Computed properties of CoPdSi2 (Pmn21)

CoPdSi2 was built from PtPdSi2 (Pmn21; itself made from PtSi by substitution) by replacing Pt by Co.

We optimised the atoms and lattice with plane-wave PBE in VASP, keeping the symmetry. For comparison we relaxed it with the machine-learned potential MACE-MPA-0.

Computing times, on virtual CPUs of a shared server
Method | k-points | One run
PBE (VASP) | 10×7×6 | 3.2 min on 1 CPU
MACE-MPA-0 | n/a | under 1 s on 1 CPU
One run is the wall time to compute the 8-atom cell from scratch, at fixed geometry with those k-points, plus any analysis of its bands, orbitals and charges, which differs between methods.

The density of states is a broadened average over interpolated bands, and can be 20% or more from the value at the Fermi level itself. The properties listed below are for a state with no moment on Co.

The crystal is orthorhombic (Pmn21). Its primitive cell in extended XYZ format, in Å:
8
Lattice="3.2612 0 0 0 5.4255 0 0 0 6.0465" pbc="T T T"
Si 1.631 0.448 5.589
Si 0 2.384 0.405
Si 1.631 3.041 3.428
Si 0 4.978 2.566
Pd 1.631 1.298 1.87
Pd 0 4.127 4.893
Co 0 1.386 4.229
Co 1.631 4.04 1.206

Formation energy (eV/atom): PBE gives −0.489, MACE-MPA-0 gives −0.498
Volume per atom (Å³): PBE gives 13.37, MACE-MPA-0 gives 13.21
Bulk modulus (GPa): MACE-MPA-0 gives 172
Density of states at E_F (states/eV per atom): PBE gives 0.34

It has no band gap in PBE, and the states at the Fermi level are mainly Co d.

At 0 K, MACE-MPA-0 finds no imaginary vibration in a supercell of 32 atoms.